Relaxed structures: CrTaTe4

A uniaxial stress strained CrTaTe4 along [010]. Positive strain is tensile. Indices refer to the conventional cell of the ordered crystal (P2/m). On the hexagonal axes of the simpler crystal in which Cr and Ta aren't told apart, [010] is of the type <11-20>. The atoms and the rest of the lattice relaxed, so that the only stress is the imposed one.

CrTaTe4 (P2/m), -2% uniaxial strain along [010], spin-polarized, relaxed in rev-vdW-DF2 (VASP):
{"group": "P2/m", "cell": {"a": 6.423, "b": 3.656, "c": 6.77, "beta": 90.47}, "sites": [["Cr", "1e", 0.5, 0.5, 0], ["Ta", "1a", 0, 0, 0], ["Te", "2m", 0.3429, 0, 0.252], ["Te", "2n", 0.1755, 0.5, 0.7373]]}

CrTaTe4 (P2/m), -1% uniaxial strain along [010], spin-polarized, relaxed in rev-vdW-DF2 (VASP):
{"group": "P2/m", "cell": {"a": 6.422, "b": 3.693, "c": 6.721, "beta": 90.17}, "sites": [["Cr", "1e", 0.5, 0.5, 0], ["Ta", "1a", 0, 0, 0], ["Te", "2m", 0.3425, 0, 0.2524], ["Te", "2n", 0.1757, 0.5, 0.7367]]}

CrTaTe4 (P2/m), +1% uniaxial strain along [010], spin-polarized, relaxed in rev-vdW-DF2 (VASP):
{"group": "P2/m", "cell": {"a": 6.423, "b": 3.768, "c": 6.602, "beta": 90.39}, "sites": [["Cr", "1e", 0.5, 0.5, 0], ["Ta", "1a", 0, 0, 0], ["Te", "2m", 0.342, 0, 0.7466], ["Te", "2n", 0.1759, 0.5, 0.2653]]}

CrTaTe4 (P2/m), +2% uniaxial strain along [010], spin-polarized, relaxed in rev-vdW-DF2 (VASP):
{"group": "P2/m", "cell": {"a": 6.418, "b": 3.805, "c": 6.559, "beta": 90.65}, "sites": [["Cr", "1e", 0.5, 0.5, 0], ["Ta", "1a", 0, 0, 0], ["Te", "2m", 0.3418, 0, 0.7463], ["Te", "2n", 0.1758, 0.5, 0.2658]]}

CrTaTe4 (P2/m), +2% uniaxial strain along [010], other dimensions held, spin-polarized, relaxed in rev-vdW-DF2 (VASP):
{"group": "P2/m", "cell": {"a": 6.424, "b": 3.805, "c": 6.657, "beta": 90.11}, "sites": [["Cr", "1e", 0.5, 0.5, 0], ["Ta", "1a", 0, 0, 0], ["Te", "2m", 0.3438, 0, 0.7491], ["Te", "2n", 0.1738, 0.5, 0.2623]]}
